Relaxed structures: BaSr2MgGe2O8

Biaxial strain was applied to BaSr2MgGe2O8 in the (0001) plane. Positive strain is tensile. Indices refer to the conventional cell of the ordered crystal (P-3m1). The atoms and the rest of the lattice relaxed, so that the only stress is the imposed one.

BaSr2MgGe2O8 (P-3m1), -1.5% biaxial strain in the (0001) plane, relaxed in PBE:
{"group": "P-3m1", "cell": {"a": 5.599, "c": 7.23}, "sites": [["Ba", "1b", 0, 0, 0.5], ["Ge", "2d", "1/3", "2/3", 0.2831], ["Mg", "1a", 0, 0, 0], ["O", "2d", "1/3", "2/3", 0.5236], ["O", "6i", 0.168, 0.3359, 0.177], ["Sr", "2d", "1/3", "2/3", 0.8506]]}

BaSr2MgGe2O8 (P-3m1), -3% biaxial strain in the (0001) plane, relaxed in PBE:
{"group": "P-3m1", "cell": {"a": 5.513, "c": 7.271}, "sites": [["Ba", "1b", 0, 0, 0.5], ["Ge", "2d", "1/3", "2/3", 0.2846], ["Mg", "1a", 0, 0, 0], ["O", "2d", "1/3", "2/3", 0.5238], ["O", "6i", 0.1669, 0.3339, 0.1773], ["Sr", "2d", "1/3", "2/3", 0.8514]]}

BaSr2MgGe2O8 (P-3m1), -4.5% biaxial strain in the (0001) plane, relaxed in PBE:
{"group": "P-3m1", "cell": {"a": 5.428, "c": 7.316}, "sites": [["Ba", "1b", 0, 0, 0.5], ["Ge", "2d", "1/3", "2/3", 0.2863], ["Mg", "1a", 0, 0, 0], ["O", "2d", "1/3", "2/3", 0.5241], ["O", "6i", 0.166, 0.332, 0.1776], ["Sr", "2d", "1/3", "2/3", 0.8523]]}

BaSr2MgGe2O8 (P-3m1), -4.5% biaxial strain in the (0001) plane, other dimensions held, relaxed in PBE:
{"group": "P-3m1", "cell": {"a": 5.428, "c": 7.191}, "sites": [["Ba", "1b", 0, 0, 0.5], ["Ge", "2d", "1/3", "2/3", 0.288], ["Mg", "1a", 0, 0, 0], ["O", "2d", "1/3", "2/3", 0.5287], ["O", "6i", 0.1662, 0.3325, 0.1776], ["Sr", "2d", "1/3", "2/3", 0.8561]]}
